Relaxed structures: CsBH4

The outermost plane of H on both faces of a (001) film of CsBH4 was replaced by F, Cl or Br. The film has 24 atoms in its cell. They relaxed, at the in-plane lattice that an earlier step gave it.

A (001) film of CsBH4, about 14 Å thick (on the ordered crystal's own axes), relaxed in PBEsol:
24
Lattice="5.0992 0 0 0 5.0992 0 0 0 25.2603" pbc="T T F"
H 1.006 0 6.524
H 4.093 0 6.524
B 0 0 7.239
Cs 2.55 2.55 7.24
H 0 1.008 7.958
H 0 4.091 7.958
H 1.54 2.55 10.1
H 3.559 2.55 10.1
Cs 0 0 10.825
B 2.55 2.55 10.813
H 2.55 1.541 11.526
H 2.55 3.558 11.526
H 1.009 0 13.734
H 4.091 0 13.734
B 0 0 14.448
Cs 2.55 2.55 14.435
H 0 1.009 15.16
H 0 4.09 15.16
H 1.541 2.55 17.302
H 3.558 2.55 17.302
Cs 0 0 18.021
B 2.55 2.55 18.022
H 2.55 1.544 18.737
H 2.55 3.556 18.737

A (001) film of CsBH4, about 14 Å thick (on the ordered crystal's own axes), with F for the outermost H, relaxed in PBEsol:
24
Lattice="5.0992 0 0 0 5.0992 0 0 0 25.2192" pbc="T T F"
F 1.155 0 6.475
F 3.945 0 6.475
Cs 2.55 2.55 7.113
B 0 0 7.309
H 0 1.032 8.021
H 0 4.067 8.021
H 1.54 2.55 10.061
H 3.559 2.55 10.061
Cs 0 0 10.836
B 2.55 2.55 10.773
H 2.55 1.542 11.489
H 2.55 3.558 11.489
H 1.008 0 13.731
H 4.091 0 13.731
B 0 0 14.446
Cs 2.55 2.55 14.383
H 0 1.01 15.159
H 0 4.09 15.159
H 1.517 2.55 17.198
H 3.582 2.55 17.198
B 2.55 2.55 17.91
Cs 0 0 18.106
F 2.55 1.395 18.744
F 2.55 3.704 18.744

A (001) film of CsBH4, about 14 Å thick (on the ordered crystal's own axes), with Cl for the outermost H, relaxed in PBEsol:
24
Lattice="5.0992 0 0 0 5.0992 0 0 0 25.2192" pbc="T T F"
Cl 1.301 0 5.812
Cl 3.798 0 5.812
B 0 0 7.043
Cs 2.55 2.55 7.278
H 0 1.014 7.756
H 0 4.085 7.756
H 1.542 2.55 10.163
H 3.557 2.55 10.163
Cs 0 0 10.757
B 2.55 2.55 10.877
H 2.55 1.539 11.588
H 2.55 3.56 11.588
H 1.01 0 13.631
H 4.089 0 13.631
B 0 0 14.342
Cs 2.55 2.55 14.462
H 0 1.008 15.056
H 0 4.091 15.056
H 1.536 2.55 17.464
H 3.563 2.55 17.464
Cs 0 0 17.941
B 2.55 2.55 18.176
Cl 2.55 1.249 19.407
Cl 2.55 3.851 19.407

A (001) film of CsBH4, about 14 Å thick (on the ordered crystal's own axes), with Br for the outermost H, relaxed in PBEsol:
24
Lattice="5.0992 0 0 0 5.0992 0 0 0 25.2192" pbc="T T F"
Br 1.293 0 5.493
Br 3.806 0 5.493
B 0 0 7.003
Cs 2.55 2.55 7.345
H 0 1.031 7.655
H 0 4.068 7.655
H 1.538 2.55 10.111
H 3.562 2.55 10.111
Cs 0 0 10.832
B 2.55 2.55 10.823
H 2.55 1.539 11.537
H 2.55 3.56 11.537
H 1.011 0 13.682
H 4.088 0 13.682
B 0 0 14.397
Cs 2.55 2.55 14.387
H 0 1.012 15.108
H 0 4.087 15.108
H 1.519 2.55 17.564
H 3.581 2.55 17.564
Cs 0 0 17.874
B 2.55 2.55 18.216
Br 2.55 1.257 19.726
Br 2.55 3.842 19.726
